Crystal record: MnNi3Zn2 (P-3m1)

The starting structure is a calculated one from the Alexandria database (agm005716162).

Structure relaxed by PBEsol in a DFT program. Also run on that structure: the hybrid HSE06. Relaxed separately: the machine-learned potential MACE-MPA-0.

Computing times, on virtual CPUs of a shared AMD EPYC server
Method | k-points | One run
PBEsol | 10×10×3 | 68 s on 1 CPU
r2SCAN | 10×10×3 | 66 s on 1 CPU
HSE06 | 10×10×3 | 56 s on 16 CPUs
HSE12 | 10×10×3 | 2.1 min on 16 CPUs
MACE-MPA-0 | n/a | under 1 s on 1 CPU
PBEsol+DMFT (w2dynamics) | 10×10×4 | not given
One run is the wall time to compute the 12-atom cell from scratch, at fixed geometry with those k-points, plus any analysis of its bands, orbitals and charges, which differs between methods. DMFT's k-points and times are for primitive cells, which can have fewer atoms, and one run covers its bands and all the iterations of its loop.

The formation energy's elemental references include antiferromagnetic fcc Mn. HSE06 tends to make a metal's bands too wide and its moments too large, so a GGA is often nearer to measurement. The density of states is a broadened average over interpolated bands, and can be 20% or more from the value at the Fermi level itself. Bulk MnNi3Zn2 was computed with parallel spins. At its relaxed geometry under PBEsol, the lower of two antiparallel starts ends within 15 meV per magnetic atom, so the true order is left open.

data_MnNi3Zn2
_symmetry_space_group_name_H-M 'P-3m1'
_symmetry_Int_Tables_number 164
_cell_length_a 4.021
_cell_length_b 4.021
_cell_length_c 9.855
_cell_angle_alpha 90
_cell_angle_beta 90
_cell_angle_gamma 120
loop_
_atom_site_label
_atom_site_fract_x
_atom_site_fract_y
_atom_site_fract_z
Mn1 0.3333 0.6667 0.1666
Ni1 0 0 0.2504
Ni2 0.3333 0.6667 0.4167
Ni3 0.6667 0.3333 0.0832
Zn1 0 0 0
Zn2 0 0 0.5
Zn3 0.6667 0.3333 0.3311

Property | Method and value
Formation energy (eV/atom) | PBEsol gives −0.171, MACE-MPA-0 gives −0.200
Spin moment per atom (μB) | PBEsol gives 0.73, HSE06 gives 0.94
Volume per atom (Å³) | PBEsol gives 11.50, MACE-MPA-0 gives 12.17
Bulk modulus (GPa) | MACE-MPA-0 gives 147
Density of states within 0.4 eV of E_F (states/eV per atom) | PBEsol gives 0.56, HSE06 gives 0.20

It has no band gap in PBEsol. It has none in HSE06 or HSE12 either. Dynamical mean-field theory (PBEsol+DMFT in w2dynamics; U = 6 eV and J = 0.76 eV on Mn d; U = 8.5 eV and J = 0.93 eV on Ni d) describes the paramagnet at 600 K. Such results depend on U and J. The paramagnet is a bad metal, in which d electrons of Mn scatter too strongly to form quasiparticles, so it has no mass enhancement. It has unscreened d moments of up to 3.5 μB.

At 0 K, PBEsol finds almost no stiffness against one strain.